Relaxed structures: Cs4PCl

In Cs4PCl, every Cs atom was replaced by K or Rb. Each began in the structure of Cs4PCl, and the atoms and the lattice relaxed within its symmetry.

Rb4PCl (P-6m2), held on the lattice of Cs4PCl, relaxed in PBEsol (GPAW):
{"group": "P-6m2", "cell": {"a": 5.893, "c": 7.749}, "sites": [["Cl", "1e", "2/3", "1/3", 0], ["P", "1b", 0, 0, 0.5], ["Rb", "1a", 0, 0, 0], ["Rb", "1f", "2/3", "1/3", 0.5], ["Rb", "2h", "1/3", "2/3", 0.2746]]}
